Orthorhombic Mn2Rh4NiPd from first principles

Mn2Rh4NiPd was derived from TiRh2Ni (P4/mmm) by replacing 50% of the Ni by Pd in an ordered pattern, then replacing Ti by Mn.

VASP relaxed the cell in PBEsol, with PBE PAW potentials (Mn_pv, Ni, Rh_pv, Pd), a 500 eV cutoff, Gaussian smearing of 0.1 eV. That geometry also served for r2SCAN (VASP) and SCAN+rVV10 (VASP). A copy was also relaxed with the machine-learned potential PET-OMat-S.

Computing times, on virtual CPUs of a shared AMD EPYC server
Method | k-points | One run
PBEsol (VASP) | 7×7×10 | 2.8 min on 12 CPUs
r2SCAN (VASP) | 7×7×10 | 14 min on 16 CPUs
SCAN+rVV10 (VASP) | 7×7×10 | 8.7 min on 16 CPUs
PET-OMat-S | n/a | under 1 s on 1 CPU
One run is the wall time to compute the 8-atom cell from scratch, at fixed geometry with those k-points, plus any analysis of its bands, orbitals and charges, which differs between methods.

The formation energy's elemental references include antiferromagnetic fcc Mn. SCAN+rVV10 is the meta-GGA SCAN with nonlocal correlation for dispersion forces. The density of states is a broadened average over interpolated bands, and can be 20% or more from the value at the Fermi level itself. The spins were started parallel, and another order may lie lower.

{"space_group": "Cmmm (No. 65)", "abc_angstrom": [7.301, 7.558, 3.752], "angles": [90, 90, 90], "sites": [["Mn", "4i", 0, 0.2542, 0], ["Pd", "2d", 0, 0, 0.5], ["Ni", "2c", 0, 0.5, 0.5], ["Rh", "4f", 0.25, 0.25, 0.5], ["Rh", "4g", 0.2596, 0, 0]]}

Property | Method and value
Formation energy (eV/atom) | PBEsol gives −0.069, PET-OMat-S gives −0.109
Spin moment per atom (μB) | PBEsol gives 0.74, r2SCAN gives 0.93, SCAN+rVV10 gives 0.90
Volume per atom (Å³) | PBEsol gives 12.94, PET-OMat-S gives 13.57
Bulk modulus (GPa) | PET-OMat-S gives 172
Density of states at E_F (states/eV per atom) | PBEsol gives 1.18, r2SCAN gives 1.16, SCAN+rVV10 gives 1.09

It has no band gap in PBEsol.

At 0 K, PET-OMat-S finds no imaginary vibration in a supercell of 64 atoms.